Ti7P3 (P63mc)

Ti7P3 was built from Sc7P3 (P63mc) by replacing Sc by Ti.

Method
r2SCAN: meta-GGA DFT (our DFT code), gave the structure
HSE06: hybrid DFT (our DFT code), relaxed for itself
PBEsol: plane-wave DFT (our DFT code), relaxed for itself

Computing times, on virtual CPUs of a shared AMD EPYC server
Method | k-points | One run
r2SCAN (our DFT code) | 5×5×6 | 2.1 min on 1 CPU
r2SCAN (VASP) | 5×5×6 | not given
PBEsol (our DFT code) | 5×5×6 | 74 s on 1 CPU
r2SCAN+SOC (our DFT code) | 5×5×6 | 1.9 min on 4 CPUs
HSEsol (our DFT code) | 5×5×6 | 69 s on 12 CPUs
HSE06 (our DFT code) | 5×5×6 | 68 s on 12 CPUs
One run is the wall time to compute the 20-atom cell from scratch, at fixed geometry with those k-points, plus any analysis of its bands, orbitals and charges, which differs between methods.

The formation energy's elemental references include orthorhombic P. HSE06 tends to make a metal's bands too wide and its moments too large, so a GGA is often nearer to measurement. The density of states is a broadened average over interpolated bands, and can be 20% or more from the value at the Fermi level itself.

Structure
The crystal is hexagonal (P63mc). Its primitive cell in extended XYZ format, in Å:
20
Lattice="8.426 0 0 -4.213 7.2971 0 0 0 4.9532" pbc="T T T"
P -1.818 5.914 3.549
P 2.395 1.383 1.072
P 0 2.766 3.549
P 6.031 1.383 1.072
P 1.818 5.914 3.549
P 4.213 4.531 1.072
Ti 0 4.865 4.92
Ti 4.213 2.432 2.443
Ti -2.59 6.36 0.972
Ti 1.623 0.937 3.448
Ti 0 1.874 0.972
Ti 6.803 0.937 3.448
Ti 2.59 6.36 0.972
Ti 4.213 5.423 3.448
Ti 1.697 3.885 2.097
Ti 5.91 3.412 4.574
Ti 0 6.825 2.097
Ti 2.516 3.412 4.574
Ti -1.697 3.885 2.097
Ti 4.213 0.472 4.574

Properties
Property | r2SCAN | HSE06 | PBEsol
Formation energy (eV/atom) | −1.014 | −1.035 | −1.012
Volume per atom (Å³) | 15.23 | 14.98 | 14.83
Density of states within 0.4 eV of E_F (states/eV per atom) | 0.87 | 0.59 | 0.95

It has no band gap in r2SCAN, and the states at the Fermi level are mainly Ti d. It has none in HSEsol or HSE06 either.

Stability
At 0 K, the machine-learned potential PET-OMat-S finds no imaginary vibration in a supercell of 40 atoms.